Relaxed structures: Mg3La3PdIn2

Films of Mg3La3PdIn2 with (10-10) faces were cut to different thicknesses. Each has the bulk's composition, and bare surfaces. Indices refer to the conventional cell of the ordered crystal (P-62m). The in-plane lattice was held at the bulk's, and all atoms relaxed.

Mg3La3PdIn2 (P-62m), relaxed in PBEsol:
{"group": "P-62m", "cell": {"a": 7.612, "c": 4.699}, "sites": [["In", "2d", "1/3", "2/3", 0.5], ["La", "3f", 0, 0.6001, 0], ["Mg", "3g", 0, 0.23, 0.5], ["Pd", "1a", 0, 0, 0]]}

The (10-10) surface of Mg3La3PdIn2 (P-62m), 6.6 Å film, relaxed in r2SCAN:
9
Lattice="7.7153 0 0 0 4.7661 0 0 0 18.272" pbc="T T F"
La 2.296 0 6.621
In 0.014 2.383 7.037
Mg 4.783 2.383 7.659
Pd 3.731 0 9.136
La 6.929 0 9.136
Mg 2.156 2.383 9.136
Mg 4.783 2.383 10.613
In 0.014 2.383 11.235
La 2.296 0 11.651

The (10-10) surface of Mg3La3PdIn2 (P-62m), 6.6 Å film, relaxed in PBEsol:
9
Lattice="7.6115 0 0 0 4.6989 0 0 0 18.272" pbc="T T F"
La 2.251 0 6.644
In 0 2.349 6.967
Mg 4.723 2.349 7.677
Pd 3.713 0 9.136
La 6.894 0 9.136
Mg 2.087 2.349 9.136
Mg 4.723 2.349 10.595
In 0 2.349 11.305
La 2.251 0 11.628

The (10-10) surface of Mg3La3PdIn2 (P-62m), 13.2 Å film, relaxed in r2SCAN:
18
Lattice="7.7153 0 0 0 4.7661 0 0 0 24.8638" pbc="T T F"
La 2.35 0 6.559
In 0.038 2.383 6.846
Mg 4.81 2.383 7.722
La 6.954 0 9.043
Pd 3.785 0 9.094
Mg 2.098 2.383 9.119
Mg 4.722 2.383 10.676
In 7.679 2.383 11.287
La 2.283 0 11.765
La 6.14 0 13.099
In 3.821 2.383 13.577
Mg 0.864 2.383 14.188
Mg 5.956 2.383 15.745
La 3.096 0 15.821
Pd 7.643 0 15.77
Mg 0.952 2.383 17.142
In 3.895 2.383 18.018
La 6.208 0 18.305

The (10-10) surface of Mg3La3PdIn2 (P-62m), 13.2 Å film, relaxed in PBEsol:
18
Lattice="7.6115 0 0 0 4.6989 0 0 0 24.8638" pbc="T T F"
La 2.328 0 6.643
In 0.032 2.349 6.883
Mg 4.748 2.349 7.759
Pd 3.747 0 9.145
La 6.868 0 9.083
Mg 2.055 2.349 9.166
Mg 4.658 2.349 10.703
In 7.571 2.349 11.303
La 2.245 0 11.782
La 6.051 0 13.082
In 3.765 2.349 13.561
Mg 0.852 2.349 14.161
Pd 7.553 0 15.719
Mg 5.861 2.349 15.698
La 3.062 0 15.781
Mg 0.943 2.349 17.105
In 3.837 2.349 17.981
La 6.134 0 18.221

The (10-10) surface of Mg3La3PdIn2 (P-62m), 19.8 Å film, relaxed in r2SCAN:
27
Lattice="7.7153 0 0 0 4.7661 0 0 0 31.4557" pbc="T T F"
La 2.355 0 6.511
In 0.041 2.383 6.797
Mg 4.818 2.383 7.685
Pd 3.784 0 9.046
La 6.968 0 9.006
Mg 2.105 2.383 9.075
Mg 4.734 2.383 10.639
In 7.686 2.383 11.258
La 2.29 0 11.723
La 6.167 0 13.07
In 3.845 2.383 13.511
Mg 0.866 2.383 14.203
La 3.065 0 15.728
Pd 7.698 0 15.728
Mg 5.934 2.383 15.728
Mg 0.866 2.383 17.253
In 3.845 2.383 17.945
La 6.167 0 18.385
La 2.29 0 19.732
In 7.686 2.383 20.198
Mg 4.734 2.383 20.816
Pd 3.784 0 22.409
Mg 2.105 2.383 22.38
La 6.968 0 22.45
Mg 4.818 2.383 23.771
In 0.041 2.383 24.659
La 2.355 0 24.945

The (10-10) surface of Mg3La3PdIn2 (P-62m), 19.8 Å film, relaxed in PBEsol:
27
Lattice="7.6115 0 0 0 4.6989 0 0 0 31.4557" pbc="T T F"
La 2.337 0 6.642
In 0.039 2.349 6.883
Mg 4.76 2.349 7.765
Pd 3.751 0 9.145
La 6.882 0 9.091
Mg 2.064 2.349 9.17
Mg 4.673 2.349 10.707
In 7.58 2.349 11.32
La 2.254 0 11.785
La 6.076 0 13.099
In 3.786 2.349 13.542
Mg 0.852 2.349 14.213
La 3.021 0 15.728
Pd 7.589 0 15.728
Mg 5.84 2.349 15.728
Mg 0.852 2.349 17.243
In 3.786 2.349 17.914
La 6.076 0 18.357
La 2.254 0 19.671
In 7.58 2.349 20.136
Mg 4.673 2.349 20.749
Pd 3.751 0 22.311
Mg 2.064 2.349 22.285
La 6.882 0 22.364
Mg 4.76 2.349 23.691
In 0.039 2.349 24.573
La 2.337 0 24.814
